Computed properties of AuCu5Sn2 (Pmm2)

AuCu5Sn2 was modelled from AgCu5Sn2 (Pmm2; itself made from Cu3Sn by substitution) by replacing Ag by Au.

VASP relaxed the cell in r2SCAN, with PBE PAW potentials (Cu, Sn_d, Au), a 500 eV cutoff, Gaussian smearing of 0.1 eV. A copy was also relaxed with PBEsol (VASP) and the machine-learned potential SevenNet-l3i5.

Computing times, on virtual CPUs of a shared AMD EPYC server
Method | k-points | One run
r2SCAN (VASP) | 8×6×8 | not given
r2SCAN (GPAW) | 8×6×8 | 4.2 min on 8 CPUs
PBEsol (VASP) | 8×6×8 | not given
TPSS (VASP) | 8×6×8 | not given
mBEEF (VASP) | 8×6×8 | not given
HSE06 (VASP) | 8×6×8 | not given
HSE12s (VASP) | 8×6×8 | not given
SevenNet-l3i5 | n/a | under 1 s on 1 CPU
One run is the wall time to compute the 8-atom cell from scratch, at fixed geometry with those k-points, plus any analysis of its bands, orbitals and charges, which differs between methods. HSE06 (VASP) takes its exact exchange from every second k-point along each axis.

The density of states is a broadened average over interpolated bands, and can be 20% or more from the value at the Fermi level itself.

Formation energy (eV/atom): r2SCAN gives 0.017, PBEsol gives −0.038, SevenNet-l3i5 gives −0.001
Volume per atom (Å³): r2SCAN gives 14.99, PBEsol gives 14.71, SevenNet-l3i5 gives 15.44
Bulk modulus (GPa): SevenNet-l3i5 gives 101
Density of states at E_F (states/eV per atom): r2SCAN gives 0.25, PBEsol gives 0.26

It has no band gap in r2SCAN. It has none in HSE06 or HSE12s either.

At 0 K, SevenNet-l3i5 finds no imaginary vibration in a supercell of 64 atoms.

The crystal is orthorhombic, Pmm2 (No. 25), with a = 4.296 Å, b = 5.710 Å, c = 4.888 Å. Its sites are Cu 2g (0, 0.271, 0.147), 2h (1/2, 0.273, 0.843), 1b (0, 1/2, 0.689); Au 1c (1/2, 0, 0.295); Sn 1d (1/2, 1/2, 0.351), 1a (0, 0, 0.685).